Computed properties of Cu2Co2PtNi (P4/mmm)

Cu2Co2PtNi was derived from Fe2Co2PtNi (P4/mmm; itself made from CoFe by substitution) by replacing Fe by Cu.

Structure relaxed by r2SCAN in our DFT code. Relaxed separately: the hybrid HSE06 (our DFT code) and PBEsol (our DFT code).

Computing times, on virtual CPUs of a shared AMD EPYC server
Method | k-points | One run
r2SCAN (our DFT code) | 12×12×4 | 86 s on 1 CPU
PBEsol (our DFT code) | 12×12×4 | 52 s on 1 CPU
r2SCAN+rVV10 (VASP) | 12×12×4 | not given
HLE17 (VASP) | 12×12×4 | not given
HSE06 (our DFT code) | 10×10×3 | 56 s on 6 CPUs
PBEsol+DMFT (w2dynamics) | 20×20×6 | not given
One run is the wall time to compute the 6-atom cell from scratch, at fixed geometry with those k-points, plus any analysis of its bands, orbitals and charges, which differs between methods. DMFT's k-points and times are for primitive cells, which can have fewer atoms, and one run covers its bands and all the iterations of its loop.

The cell's proportions changed by 31% as it relaxed. r2SCAN tends to overstate a metal's moments. HSE06 tends to make a metal's bands too wide and its moments too large, so a GGA is often nearer to measurement. The density of states is a broadened average over interpolated bands, and can be 20% or more from the value at the Fermi level itself. Bulk Cu2Co2PtNi was computed with parallel spins. At its relaxed geometry under PBEsol, the lower of two antiparallel starts ends within 15 meV per magnetic atom, so the true order is left open.

The crystal is tetragonal, P4/mmm (No. 123), with a = 2.597 Å, c = 10.607 Å. Its sites are Cu 2g (0, 0, 0.3447); Co 2h (1/2, 1/2, 0.1804); Ni 1d (1/2, 1/2, 1/2); Pt 1a (0, 0, 0).

Formation energy (eV/atom): r2SCAN gives 0.055, PBEsol gives 0.082
Spin moment per atom (μB): r2SCAN gives 0.75, HSE06 gives 0.95, PBEsol gives 0.67
Volume per atom (Å³): r2SCAN gives 11.93, PBEsol gives 11.61
Bulk modulus (GPa): PBEsol gives 211
Density of states at E_F (states/eV per atom): r2SCAN gives 0.70, HSE06 gives 0.33, PBEsol gives 1.14
Shear modulus (GPa): PBEsol gives 96

It has no band gap in r2SCAN, and the states at the Fermi level are mainly Co d and Ni d. It has none in HSE06 either. Dynamical mean-field theory (PBEsol+DMFT in w2dynamics; U = 7.3 eV and J = 0.88 eV on Co d; U = 8.5 eV and J = 0.93 eV on Ni d) describes the paramagnet at 600 K. Such results depend on U and J. The paramagnet is a metal whose quasiparticles are damped, so its mass enhancement is rough. It has a mass enhancement of 4.7 and unscreened d moments of up to 1.5 μB.

At 0 K, r2SCAN finds no imaginary vibration at the zone centre, though HSE06 finds it unstable, with imaginary vibration at the zone centre (down to 56i cm⁻¹). In r2SCAN it is unstable against its elements.